Relaxed structures: Ba2BiTaO6

In Ba2BiTaO6, every Ba atom was replaced by Ca or Sr. Each began in the structure of Ba2BiTaO6, and the atoms and the lattice relaxed within its symmetry.

Ca2BiTaO6 (Amm2), relaxed in PBEsol (VASP):
{"group": "Amm2", "cell": {"a": 7.374, "b": 5.962, "c": 9.55}, "sites": [["Bi", "2b", 0.5, 0, 0.5263], ["Ca", "4c", 0.2545, 0, 0.194], ["O", "4c", 0.203, 0, 0.4309], ["O", "4d", 0, 0.241, 0.1532], ["O", "4e", 0.5, 0.2352, 0.1656], ["Ta", "2a", 0, 0, 0.5462]]}

Sr2BiTaO6 (Amm2), held on the lattice of Ba2BiTaO6, relaxed in r2SCAN (VASP):
{"group": "Amm2", "cell": {"a": 8.327, "b": 6.336, "c": 6.407}, "sites": [["Bi", "2b", 0.5, 0, 0.5059], ["O", "4c", 0.216, 0, 0.4457], ["O", "4d", 0, 0.2321, 0.7243], ["O", "4e", 0.5, 0.2163, 0.216], ["Sr", "4c", 0.2644, 0, 0.0685], ["Ta", "2a", 0, 0, 0.5449]]}

Sr2BiTaO6 (Amm2), held on the lattice of Ba2BiTaO6, relaxed in PBEsol (VASP):
{"group": "Amm2", "cell": {"a": 8.292, "b": 6.29, "c": 6.37}, "sites": [["Bi", "2b", 0.5, 0, 0.5064], ["O", "4c", 0.2171, 0, 0.4456], ["O", "4d", 0, 0.2339, 0.7256], ["O", "4e", 0.5, 0.2141, 0.213], ["Sr", "4c", 0.2644, 0, 0.0703], ["Ta", "2a", 0, 0, 0.5445]]}
